Computed properties of Mg2Ru2P (P4/mbm)

The starting structure is a calculated one from the Open Quantum Materials Database.

How was it computed?
r2SCAN: meta-GGA DFT (our DFT code), gave the structure
HSE06: hybrid DFT (our DFT code), at the r2SCAN geometry
PBEsol: plane-wave DFT (our DFT code), relaxed for itself
PET-OMAD-S: machine-learned potential, relaxed for itself

Computing times, on virtual CPUs of a shared AMD EPYC server
Method | k-points | One run
r2SCAN (our DFT code) | 5×5×7 | 25 s on 1 CPU
r2SCAN (VASP) | 5×5×7 | not given
PBEsol (our DFT code) | 5×5×7 | 37 s on 1 CPU
rMGGAC (VASP) | 5×5×7 | not given
r2SCAN+SOC (our DFT code) | 5×5×7 | 62 s on 1 CPU
HSE06 (our DFT code) | 5×5×7 | 50 s on 4 CPUs
HSEsol (our DFT code) | 5×5×7 | 48 s on 4 CPUs
PET-OMAD-S | n/a | under 1 s on 1 CPU
One run is the wall time to compute the 10-atom cell from scratch, at fixed geometry with those k-points, plus any analysis of its bands, orbitals and charges, which differs between methods.

The formation energy's elemental references include orthorhombic P. HSE06 tends to make a metal's bands too wide and its moments too large, so a GGA is often nearer to measurement. The density of states is a broadened average over interpolated bands, and can be 20% or more from the value at the Fermi level itself.

Where are the atoms?
Tetragonal, P4/mbm (No. 127), with a = 6.004 Å, c = 4.340 Å
Mg 4g (0.336, 0.164, 0)
P 2b (0, 0, 1/2)
Ru 4h (0.152, 0.348, 1/2)

What is known of its stability?
At 0 K, PBEsol finds no imaginary vibration at the zone centre.

What does the calculation predict?
Property | r2SCAN | HSE06 | PBEsol | PET-OMAD-S
Formation energy (eV/atom) | −0.468 | n/a | −0.415 | −0.414
Volume per atom (Å³) | 15.64 | n/a | 15.52 | 15.57
Bulk modulus (GPa) | n/a | n/a | 143 | 133
Density of states at E_F (states/eV per atom) | 0.30 | 0.23 | 0.32 | n/a
Shear modulus (GPa) | n/a | n/a | 63 | 60
Debye temperature from elasticity (K) | n/a | n/a | 431 | 421
Highest phonon at Γ (cm⁻¹) | n/a | n/a | 428 | 448

It has no band gap in r2SCAN, and the states at the Fermi level are mainly Ru d. It has none in HSE06 or HSEsol either.